IrRh3P8 (P1)

This crystal was modelled from RhP2 (P21/c) by replacing 25% of the Rh by Ir in an ordered pattern.

Method
We optimised the atoms and lattice with plane-wave HSE06 in VASP. For comparison we relaxed it with r2SCAN (VASP).

Computing times, on virtual CPUs of a shared Intel Xeon server
Method | k-points | One run
HSE06 (VASP) | 2×2×2 | 9.5 min on 4 CPUs
r2SCAN (VASP) | 5×5×5 | 5.1 min on 2 CPUs
v2-sregTM (VASP) | 5×5×5 | 5.1 min on 1 CPU
LC-ωPBE (VASP) | 3×3×3 | 7.7 min on 16 CPUs
G0W0@r2SCAN (VASP) | 3×3×3 | 37 min on 16 CPUs
evGW0@r2SCAN (VASP) | 2×2×2 | 10 min on 16 CPUs
One run is the wall time to compute the 12-atom cell from scratch, at fixed geometry with those k-points, plus any analysis of its bands, orbitals and charges, which differs between methods. Semilocal runs correct the energies, forces and stresses of HSE06 (VASP) for a coarse k-mesh, and a single run's time leaves them out.

Spin-orbit coupling is left out of the properties listed below, though the crystal holds Ir. The formation energy's elemental references include orthorhombic P. Optical values are for the mean permittivity over polarisations, from direct transitions, broadened by 0.1 eV or more, and lack excitons, local fields and phonons. They have a k-mesh of their own (8×8×8), which can leave them a few per cent off. For HSE06 they come from its own bands, often on a coarser mesh. The onset of absorption is not the band gap. In tests on known crystals, it was typically 23% too low in PBEsol and 8% too low in r2SCAN, but 9% too high with the hybrid HSE06. The HSE06 k-mesh is coarse, which can put its gap about 0.1 eV off.

Structure
data_IrRh3P8
_symmetry_space_group_name_H-M 'P1'
_symmetry_Int_Tables_number 1
_cell_length_a 5.719
_cell_length_b 5.776
_cell_length_c 5.82
_cell_angle_alpha 89.97
_cell_angle_beta 67.61
_cell_angle_gamma 89.99
loop_
_atom_site_label
_atom_site_fract_x
_atom_site_fract_y
_atom_site_fract_z
P1 0.1688 0.8767 0.188
P2 0.8334 0.1234 0.8113
P3 0.8342 0.3775 0.3124
P4 0.1627 0.6221 0.6894
P5 0.3372 0.3803 0.8698
P6 0.6604 0.6201 0.132
P7 0.6608 0.8806 0.6301
P8 0.3434 0.12 0.367
Ir1 0.2276 0.9986 0.7902
Rh1 0.7737 0.0017 0.2087
Rh2 0.7696 0.4985 0.71
Rh3 0.2282 0.5007 0.2912

Properties
Band gap (eV): HSE06 gives 1.00, r2SCAN gives 0.48
Formation energy (eV/atom): HSE06 gives −0.877, r2SCAN gives −0.763
Volume per atom (Å³): HSE06 gives 14.82, r2SCAN gives 15.14
Onset of strong absorption (10 per μm), in eV: HSE06 gives 2.01, r2SCAN gives 1.51

In HSE06 the gap is indirect; the conduction edge is mainly Rh d and P p. The self-consistent evGW0@r2SCAN in the program VASP gives a band gap of 1.06 eV. LC-ωPBE typically makes a semiconductor's gap 4.5 eV too wide. The hybrid LC-ωPBE in the program VASP disagrees on the band gap, giving 5.42 eV.

Stability
At 0 K, the machine-learned potential SevenNet-l3i5 finds no imaginary vibration at the zone centre.